Relaxed structures: TaMoSe4

The amount of Nb in a sheet of TaMoSe4 was varied, by putting it in place of one Ta atom in cells of 36 and 24 atoms. In each cell the atoms and the in-plane lattice relaxed.

Nb substituting for Ta in a sheet of TaMoSe4, 16.7% Nb, relaxed in PBE:
36
Lattice="-5.9062 10.217 0 -5.9062 -10.217 0 0 0 16.3662" pbc="T T F"
Se -4.883 -5.106 6.527
Se -7.88 -3.406 6.508
Se -1.974 -3.406 6.508
Se -10.789 -1.705 6.527
Se -4.885 -1.7 6.534
Se -7.88 -0.002 6.503
Se -1.975 0 6.508
Se -10.786 1.703 6.538
Se -4.879 1.703 6.519
Se -7.88 3.408 6.503
Se -1.975 3.406 6.508
Se -4.885 5.106 6.534
Ta -6.886 -5.107 8.184
Mo -9.822 -3.405 8.184
Mo -3.915 -3.407 8.184
Ta -6.895 -1.693 8.184
Mo -9.813 -0.006 8.184
Mo -3.923 0.011 8.184
Nb -6.877 1.703 8.184
Ta -0.989 1.703 8.184
Mo -9.813 3.412 8.184
Mo -3.923 3.395 8.184
Ta -6.895 5.099 8.184
Ta -6.886 8.513 8.184
Se -4.883 -5.106 9.84
Se -10.789 -1.705 9.84
Se -4.885 -1.7 9.833
Se -10.786 1.703 9.829
Se -4.879 1.703 9.848
Se -4.885 5.106 9.833
Se -7.88 -3.406 9.859
Se -1.974 -3.406 9.859
Se -7.88 -0.002 9.864
Se -1.975 0 9.859
Se -7.88 3.408 9.864
Se -1.975 3.406 9.859

Nb substituting for Ta in a sheet of TaMoSe4, 16.7% Nb, relaxed in r2SCAN:
36
Lattice="-5.9061 10.2205 0 -5.9061 -10.2205 0 0 0 16.3662" pbc="T T F"
Se -7.874 -3.408 6.523
Se -1.968 -3.405 6.523
Se -7.878 -0.004 6.516
Se -1.969 0 6.522
Se -4.88 1.703 6.542
Se -7.878 3.411 6.516
Se -1.969 3.407 6.522
Se -4.887 -5.106 6.551
Se -10.793 -1.707 6.551
Se -4.888 -1.701 6.56
Se -10.788 1.703 6.563
Se -4.888 5.107 6.56
Ta -6.898 -5.111 8.184
Mo -9.81 -3.405 8.184
Mo -3.904 -3.408 8.184
Ta -6.911 -1.693 8.184
Ta -0.992 -1.703 8.184
Mo -9.805 -0.009 8.184
Mo -3.911 0.011 8.184
Nb -6.888 1.703 8.184
Ta -1.002 1.703 8.184
Mo -9.805 3.415 8.184
Mo -3.911 3.396 8.184
Ta -6.911 5.1 8.184
Se -4.887 -5.106 9.816
Se -7.874 -3.408 9.844
Se -1.968 -3.405 9.844
Se -10.793 -1.707 9.816
Se -4.888 -1.701 9.807
Se -1.969 0 9.845
Se -10.788 1.703 9.805
Se -4.88 1.703 9.825
Se -1.969 3.407 9.845
Se -4.888 5.107 9.807
Se -7.878 -0.004 9.851
Se -7.878 3.411 9.851

Nb substituting for Ta in a sheet of TaMoSe4, 25% Nb, relaxed in PBE:
24
Lattice="-5.9088 6.8051 0 -5.9088 -6.8051 0 0 0 16.3662" pbc="T T F"
Se -4.884 -5.104 6.541
Se -7.889 -3.398 6.513
Se -4.886 -1.704 6.531
Se -7.88 0.002 6.5
Se -1.981 -0.005 6.513
Se -4.88 1.701 6.513
Se -7.88 3.4 6.5
Se -4.886 5.106 6.531
Ta -6.908 -5.104 8.184
Mo -3.9 -3.398 8.184
Ta -6.893 -1.679 8.184
Mo -9.809 -0.004 8.184
Mo -3.936 0.012 8.184
Nb -6.871 1.701 8.184
Mo -3.936 3.39 8.184
Ta -6.893 5.081 8.184
Se -4.884 -5.104 9.826
Se -4.886 -1.704 9.836
Se -4.886 5.106 9.836
Se -7.889 -3.398 9.854
Se -7.88 0.002 9.867
Se -1.981 -0.005 9.854
Se -4.88 1.701 9.854
Se -7.88 3.4 9.867

Nb substituting for Ta in a sheet of TaMoSe4, 25% Nb, relaxed in r2SCAN:
24
Lattice="-5.9053 6.813 0 -5.9053 -6.813 0 0 0 16.3662" pbc="T T F"
Se -7.879 -3.401 6.528
Se -7.872 0.001 6.511
Se -1.973 -0.006 6.528
Se -4.878 1.703 6.536
Se -7.872 3.406 6.511
Se -4.884 -5.11 6.566
Se -4.886 -1.705 6.557
Se -4.886 5.111 6.557
Ta -6.918 -5.11 8.184
Mo -3.885 -3.4 8.184
Ta -6.905 -1.676 8.184
Mo -9.791 -0.007 8.184
Mo -3.923 0.013 8.184
Nb -6.877 1.703 8.184
Mo -3.923 3.394 8.184
Ta -6.905 5.082 8.184
Se -4.884 -5.11 9.801
Se -7.879 -3.401 9.839
Se -4.886 -1.705 9.81
Se -1.973 -0.006 9.839
Se -4.878 1.703 9.831
Se -4.886 5.111 9.81
Se -7.872 0.001 9.856
Se -7.872 3.406 9.856
